Crystal record: La2Mn2CSi2 (C2/m)

This crystal was derived from La2Mn2CGe2 (C2/m) by replacing Ge by Si.

Structure relaxed by PBEsol in the program VASP. Relaxed separately: the machine-learned potential PET-OMat-S.

Computing times, on virtual CPUs of a shared Intel Xeon server
Method | k-points | One run
PBEsol (VASP) | 10×10×6 | not given
TM (VASP) | 10×10×6 | not given
PET-OMat-S | n/a | under 1 s on 1 CPU
PBEsol+DMFT (w2dynamics) | 10×10×10 | 10 min on 8 CPUs
One run is the wall time to compute the 7-atom cell from scratch, at fixed geometry with those k-points, plus any analysis of its bands, orbitals and charges, which differs between methods. DMFT's k-points and times are for primitive cells, which can have fewer atoms, and one run covers its bands and all the iterations of its loop.

The properties listed below are for a state with no moment on Mn. The formation energy's elemental references include diamond-cubic C and antiferromagnetic fcc Mn. The density of states is a broadened average over interpolated bands, and can be 20% or more from the value at the Fermi level itself. A review of the runs doubts the density of states, as the average over energy may be far from the value at the Fermi level itself, and can even change the other way.

The crystal is monoclinic (C2/m). Its primitive cell in extended XYZ format, in Å:
7
Lattice="5.5114 -2.0161 -0.0719 5.5114 2.0161 -0.0719 -4.5702 0 5.5562" pbc="T T T"
C 0 0 0
Mn 1.758 0 0.43
Mn 4.695 0 4.982
Si -1.437 0 4.13
Si 7.889 0 1.283
La 1.64 0 3.843
La 4.813 0 1.569

Method | Formation energy (eV/atom) | Volume per atom (Å³) | Bulk modulus (GPa) | Density of states at E_F (states/eV per atom)
PBEsol | −0.570 | 17.45 | n/a | 0.88
PET-OMat-S | −0.567 | 18.19 | 95 | n/a

It has no band gap in PBEsol, and the states at the Fermi level are mainly Mn d. PBEsol in the program GPAW has no result, as it didn't converge within the allowed steps. r2SCAN in the program GPAW has no result, as it didn't converge within the allowed steps. Dynamical mean-field theory (PBEsol+DMFT in w2dynamics; U = 6 eV and J = 0.76 eV on Mn d; no 4f states) describes the paramagnet at 600 K. Such results depend on U and J. The paramagnet is a Fermi liquid. It has a mass enhancement of 1.4 and no large unscreened d moment.

At 0 K, PET-OMat-S finds no imaginary vibration in a supercell of 56 atoms.